Relaxed structures: BiVTe4

In BiVTe4, every V atom was replaced by Nb or Ta. Each began in the structure of BiVTe4, and the atoms and the lattice relaxed within its symmetry.

BiVTe4 (P-6m2), spin-polarized, unstable to distortion according to a learned potential, relaxed in PBE+D3(BJ) (VASP):
{"group": "P-6m2", "cell": {"a": 3.63, "c": 14.26}, "sites": [["Bi", "1d", "1/3", "2/3", 0.5], ["Te", "2g", 0, 0, 0.3352], ["Te", "2h", "1/3", "2/3", 0.1199], ["V", "1a", 0, 0, 0]]}

BiNbTe4 (P-6m2), unstable to distortion according to a learned potential, relaxed in PBE+D3(BJ) (VASP):
{"group": "P-6m2", "cell": {"a": 3.668, "c": 14.399}, "sites": [["Bi", "1d", "1/3", "2/3", 0.5], ["Nb", "1a", 0, 0, 0], ["Te", "2g", 0, 0, 0.3381], ["Te", "2h", "1/3", "2/3", 0.1269]]}

BiTaTe4 (P-6m2), unstable to distortion according to a learned potential, relaxed in PBE+D3(BJ) (VASP):
{"group": "P-6m2", "cell": {"a": 3.682, "c": 14.442}, "sites": [["Bi", "1d", "1/3", "2/3", 0.5], ["Ta", "1a", 0, 0, 0], ["Te", "2g", 0, 0, 0.34], ["Te", "2h", "1/3", "2/3", 0.1262]]}

BiNbTe4 (P-6m2), held on the lattice of BiVTe4, relaxed in PBE+D3(BJ) (VASP):
{"group": "P-6m2", "cell": {"a": 3.631, "c": 14.257}, "sites": [["Bi", "1d", "1/3", "2/3", 0.5], ["Nb", "1a", 0, 0, 0], ["Te", "2g", 0, 0, 0.3353], ["Te", "2h", "1/3", "2/3", 0.1288]]}
